Relaxed structures: HfTiO4

A uniaxial stress strained HfTiO4 along [001]. Positive strain is tensile. Indices refer to the conventional cell of the ordered crystal (P21). The atoms and the rest of the lattice relaxed, so that the only stress is the imposed one.

HfTiO4 (P21), relaxed in r2SCAN (VASP):
{"group": "P2_1", "cell": {"a": 4.957, "b": 5.032, "c": 5.134, "beta": 99.43}, "sites": [["Hf", "2a", 0.2801, 0.039, 0.958], ["O", "2a", 0.0602, 0.1789, 0.5847], ["O", "2a", 0.0843, 0.3472, 0.101], ["O", "2a", 0.4418, 0.7348, 0.7181], ["O", "2a", 0.4486, 0.7538, 0.2357], ["Ti", "2a", 0.274, 0.4463, 0.4619]]}

HfTiO4 (P21), +1% uniaxial strain along [001], relaxed in r2SCAN (VASP):
{"group": "P2_1", "cell": {"a": 4.957, "b": 5.013, "c": 5.185, "beta": 99.51}, "sites": [["Hf", "2a", 0.2797, 0.0396, 0.9581], ["O", "2a", 0.0586, 0.1856, 0.5905], ["O", "2a", 0.0809, 0.3404, 0.1075], ["O", "2a", 0.4423, 0.7358, 0.7153], ["O", "2a", 0.448, 0.7531, 0.2325], ["Ti", "2a", 0.2745, 0.4455, 0.4628]]}

HfTiO4 (P21), +1% uniaxial strain along [001], relaxed in PBEsol (Quantum ESPRESSO):
{"group": "P2_1", "cell": {"a": 4.946, "b": 5.016, "c": 5.164, "beta": 99.62}, "sites": [["Hf", "2a", 0.2808, 0.0396, 0.9573], ["O", "2a", 0.0582, 0.1833, 0.5857], ["O", "2a", 0.0848, 0.3461, 0.105], ["O", "2a", 0.4407, 0.7344, 0.7164], ["O", "2a", 0.4478, 0.7538, 0.2367], ["Ti", "2a", 0.2754, 0.4429, 0.4634]]}

HfTiO4 (P21), +2% uniaxial strain along [001], relaxed in r2SCAN (VASP):
{"group": "P2_1", "cell": {"a": 4.956, "b": 4.994, "c": 5.236, "beta": 99.54}, "sites": [["Hf", "2a", 0.279, 0.04, 0.9584], ["O", "2a", 0.0575, 0.191, 0.5955], ["O", "2a", 0.078, 0.3345, 0.1131], ["O", "2a", 0.4429, 0.7367, 0.712], ["O", "2a", 0.4474, 0.7524, 0.229], ["Ti", "2a", 0.2746, 0.4453, 0.4634]]}

HfTiO4 (P21), +2% uniaxial strain along [001], relaxed in PBEsol (Quantum ESPRESSO):
{"group": "P2_1", "cell": {"a": 4.944, "b": 4.998, "c": 5.215, "beta": 99.71}, "sites": [["Hf", "2a", 0.2804, 0.0402, 0.9574], ["O", "2a", 0.0571, 0.1888, 0.5906], ["O", "2a", 0.0818, 0.3401, 0.1107], ["O", "2a", 0.4411, 0.7353, 0.7138], ["O", "2a", 0.4471, 0.7532, 0.2339], ["Ti", "2a", 0.2758, 0.4424, 0.4643]]}

HfTiO4 (P21), +3% uniaxial strain along [001], relaxed in r2SCAN (VASP):
{"group": "P2_1", "cell": {"a": 4.953, "b": 4.977, "c": 5.288, "beta": 99.55}, "sites": [["Hf", "2a", 0.2782, 0.0404, 0.9586], ["O", "2a", 0.0567, 0.1954, 0.5996], ["O", "2a", 0.0756, 0.3294, 0.1179], ["O", "2a", 0.4433, 0.7376, 0.7085], ["O", "2a", 0.4469, 0.7518, 0.2252], ["Ti", "2a", 0.2746, 0.4453, 0.4641]]}

HfTiO4 (P21), +3% uniaxial strain along [001], relaxed in PBEsol (Quantum ESPRESSO):
{"group": "P2_1", "cell": {"a": 4.941, "b": 4.982, "c": 5.266, "beta": 99.77}, "sites": [["Hf", "2a", 0.2797, 0.0408, 0.9576], ["O", "2a", 0.0563, 0.1927, 0.5944], ["O", "2a", 0.0793, 0.3351, 0.1155], ["O", "2a", 0.4415, 0.7363, 0.711], ["O", "2a", 0.4467, 0.753, 0.2309], ["Ti", "2a", 0.276, 0.4421, 0.4651]]}

HfTiO4 (P21), +3% uniaxial strain along [001], other dimensions held, relaxed in r2SCAN (VASP):
{"group": "P2_1", "cell": {"a": 4.961, "b": 5.032, "c": 5.288, "beta": 99.72}, "sites": [["Hf", "2a", 0.2785, 0.0419, 0.9594], ["O", "2a", 0.0569, 0.1927, 0.5981], ["O", "2a", 0.0756, 0.3313, 0.1165], ["O", "2a", 0.4448, 0.7374, 0.7079], ["O", "2a", 0.4487, 0.7535, 0.2241], ["Ti", "2a", 0.2739, 0.4432, 0.4646]]}

HfTiO4 (P21), +3% uniaxial strain along [001], other dimensions held, relaxed in PBEsol (Quantum ESPRESSO):
{"group": "P2_1", "cell": {"a": 4.949, "b": 5.033, "c": 5.266, "beta": 99.79}, "sites": [["Hf", "2a", 0.28, 0.0418, 0.9583], ["O", "2a", 0.0566, 0.1908, 0.5934], ["O", "2a", 0.0793, 0.3364, 0.1145], ["O", "2a", 0.4428, 0.7362, 0.7104], ["O", "2a", 0.4484, 0.7544, 0.2296], ["Ti", "2a", 0.2752, 0.4405, 0.4654]]}
